Relaxed structures: ThRh2B2C

In ThRh2B2C, one B atom in 10 was replaced by N, S or Ga. All runs used one cell of 30 atoms, in which the atoms and the lattice relaxed.

ThRh2B2C (I4/mmm), relaxed in PBEsol:
{"group": "I4/mmm", "cell": {"a": 3.835, "c": 10.181}, "sites": [["B", "4e", 0, 0, 0.3513], ["C", "2b", 0, 0, 0.5], ["Rh", "4d", 0, 0.5, 0.25], ["Th", "2a", 0, 0, 0]]}

ThRh2B2C (I4/mmm), relaxed in HSE06:
{"group": "I4/mmm", "cell": {"a": 3.862, "c": 10.081}, "sites": [["B", "4e", 0, 0, 0.35], ["C", "2b", 0, 0, 0.5], ["Rh", "4d", 0, 0.5, 0.25], ["Th", "2a", 0, 0, 0]]}

ThRh2B2C (I4/mmm), relaxed in HSE12s:
{"group": "I4/mmm", "cell": {"a": 3.863, "c": 10.022}, "sites": [["B", "4e", 0, 0, 0.3496], ["C", "2b", 0, 0, 0.5], ["Rh", "4d", 0, 0.5, 0.25], ["Th", "2a", 0, 0, 0]]}

N substituting for B in ThRh2B2C (I4/mmm), 1 in 10, relaxed in r2SCAN:
{"group": "I4", "cell": {"a": 8.619, "c": 10.225}, "sites": [["B", "2a", 0, 0, 0.8366], ["B", "8c", 0.0981, 0.299, 0.0513], ["B", "8c", 0.0999, 0.3001, 0.348], ["C", "2a", 0, 0, 0.6874], ["C", "8c", 0.0973, 0.2974, 0.1999], ["N", "2a", 0, 0, 0.5557], ["Rh", "4b", 0, 0.5, 0.4507], ["Rh", "8c", 0.0986, 0.8014, 0.456], ["Rh", "8c", 0.1014, 0.8014, 0.9465], ["Th", "2a", 0, 0, 0.1968], ["Th", "8c", 0.1043, 0.3049, 0.7039]]}

N substituting for B in ThRh2B2C (I4/mmm), 1 in 10, relaxed in PBEsol:
{"group": "I4", "cell": {"a": 8.547, "c": 10.186}, "sites": [["B", "2a", 0, 0, 0.8358], ["B", "8c", 0.0979, 0.2986, 0.0511], ["B", "8c", 0.1, 0.2999, 0.3486], ["C", "2a", 0, 0, 0.6856], ["C", "8c", 0.0979, 0.2974, 0.2001], ["N", "2a", 0, 0, 0.5529], ["Rh", "4b", 0, 0.5, 0.4508], ["Rh", "8c", 0.0984, 0.8016, 0.4566], ["Rh", "8c", 0.1013, 0.8017, 0.9464], ["Th", "2a", 0, 0, 0.198], ["Th", "8c", 0.1038, 0.305, 0.7038]]}

N substituting for B in ThRh2B2C (I4/mmm), 1 in 10, relaxed in HSE06:
{"group": "I4", "cell": {"a": 8.606, "c": 10.092}, "sites": [["B", "2a", 0, 0, 0.8356], ["B", "8c", 0.0978, 0.2986, 0.0496], ["B", "8c", 0.1002, 0.3007, 0.3496], ["C", "2a", 0, 0, 0.6846], ["C", "8c", 0.0977, 0.2974, 0.2], ["N", "2a", 0, 0, 0.5511], ["Rh", "4b", 0, 0.5, 0.4511], ["Rh", "8c", 0.098, 0.8019, 0.4571], ["Rh", "8c", 0.1014, 0.8017, 0.9465], ["Th", "2a", 0, 0, 0.1974], ["Th", "8c", 0.1045, 0.3053, 0.7045]]}

S substituting for B in ThRh2B2C (I4/mmm), 1 in 10, relaxed in r2SCAN:
{"group": "I4", "cell": {"a": 8.622, "c": 10.448}, "sites": [["B", "2a", 0, 0, 0.8597], ["B", "8c", 0.0971, 0.2995, 0.0526], ["B", "8c", 0.1009, 0.3036, 0.3435], ["C", "2a", 0, 0, 0.7127], ["C", "8c", 0.0992, 0.3025, 0.1983], ["Rh", "4b", 0, 0.5, 0.4491], ["Rh", "8c", 0.1012, 0.7967, 0.4475], ["Rh", "8c", 0.1016, 0.7994, 0.951], ["S", "2a", 0, 0, 0.5534], ["Th", "2a", 0, 0, 0.1944], ["Th", "8c", 0.1018, 0.3037, 0.7026]]}

S substituting for B in ThRh2B2C (I4/mmm), 1 in 10, relaxed in PBEsol:
{"group": "I4", "cell": {"a": 8.555, "c": 10.403}, "sites": [["B", "2a", 0, 0, 0.859], ["B", "8c", 0.097, 0.2992, 0.0524], ["B", "8c", 0.1011, 0.3037, 0.3443], ["C", "2a", 0, 0, 0.7117], ["C", "8c", 0.0992, 0.3017, 0.1986], ["Rh", "4b", 0, 0.5, 0.4492], ["Rh", "8c", 0.1013, 0.7965, 0.4479], ["Rh", "8c", 0.1016, 0.7996, 0.9507], ["S", "2a", 0, 0, 0.5524], ["Th", "2a", 0, 0, 0.1954], ["Th", "8c", 0.1013, 0.3036, 0.7018]]}

S substituting for B in ThRh2B2C (I4/mmm), 1 in 10, relaxed in HSE06:
{"group": "I4", "cell": {"a": 8.603, "c": 10.328}, "sites": [["B", "2a", 0, 0, 0.8608], ["B", "8c", 0.0968, 0.2992, 0.0511], ["B", "8c", 0.101, 0.3042, 0.3447], ["C", "2a", 0, 0, 0.7125], ["C", "8c", 0.0988, 0.3021, 0.1983], ["Rh", "4b", 0, 0.5, 0.4493], ["Rh", "8c", 0.1008, 0.7975, 0.4483], ["Rh", "8c", 0.1018, 0.7995, 0.9506], ["S", "2a", 0, 0, 0.5526], ["Th", "2a", 0, 0, 0.1938], ["Th", "8c", 0.1016, 0.3037, 0.7025]]}

Ga substituting for B in ThRh2B2C (I4/mmm), 1 in 10, relaxed in r2SCAN:
{"group": "I4", "cell": {"a": 8.715, "c": 10.386}, "sites": [["B", "2a", 0, 0, 0.8742], ["B", "8c", 0.0996, 0.3004, 0.0529], ["B", "8c", 0.1022, 0.3048, 0.345], ["C", "2a", 0, 0, 0.7292], ["C", "8c", 0.1037, 0.3064, 0.1988], ["Ga", "2a", 0, 0, 0.5496], ["Rh", "4b", 0, 0.5, 0.4478], ["Rh", "8c", 0.0989, 0.7978, 0.9557], ["Rh", "8c", 0.1058, 0.7893, 0.4367], ["Th", "2a", 0, 0, 0.1996], ["Th", "8c", 0.1005, 0.3026, 0.6988]]}

Ga substituting for B in ThRh2B2C (I4/mmm), 1 in 10, relaxed in PBEsol:
{"group": "I4", "cell": {"a": 8.64, "c": 10.362}, "sites": [["B", "2a", 0, 0, 0.8756], ["B", "8c", 0.1, 0.301, 0.0523], ["B", "8c", 0.1023, 0.3048, 0.345], ["C", "2a", 0, 0, 0.7306], ["C", "8c", 0.1036, 0.3059, 0.1986], ["Ga", "2a", 0, 0, 0.5519], ["Rh", "4b", 0, 0.5, 0.448], ["Rh", "8c", 0.0992, 0.7976, 0.9555], ["Rh", "8c", 0.1054, 0.7897, 0.4363], ["Th", "2a", 0, 0, 0.1987], ["Th", "8c", 0.1006, 0.3029, 0.6991]]}

Ga substituting for B in ThRh2B2C (I4/mmm), 1 in 10, relaxed in HSE06:
{"group": "I4", "cell": {"a": 8.707, "c": 10.254}, "sites": [["B", "2a", 0, 0, 0.8777], ["B", "8c", 0.0997, 0.3005, 0.0513], ["B", "8c", 0.1023, 0.3048, 0.3466], ["C", "2a", 0, 0, 0.7314], ["C", "8c", 0.1032, 0.3053, 0.199], ["Ga", "2a", 0, 0, 0.5498], ["Rh", "4b", 0, 0.5, 0.448], ["Rh", "8c", 0.0991, 0.7978, 0.9551], ["Rh", "8c", 0.1056, 0.7895, 0.4366], ["Th", "2a", 0, 0, 0.198], ["Th", "8c", 0.1001, 0.3027, 0.6982]]}

Ga substituting for B in ThRh2B2C (I4/mmm), 1 in 10, relaxed in HSE12s:
{"group": "I4", "cell": {"a": 8.712, "c": 10.19}, "sites": [["B", "2a", 0, 0, 0.8782], ["B", "8c", 0.0997, 0.3004, 0.0511], ["B", "8c", 0.1021, 0.3048, 0.3472], ["C", "2a", 0, 0, 0.7314], ["C", "8c", 0.103, 0.3048, 0.1992], ["Ga", "2a", 0, 0, 0.5487], ["Rh", "4b", 0, 0.5, 0.448], ["Rh", "8c", 0.0989, 0.7978, 0.9549], ["Rh", "8c", 0.1058, 0.7894, 0.4368], ["Th", "2a", 0, 0, 0.1977], ["Th", "8c", 0.0997, 0.3024, 0.698]]}
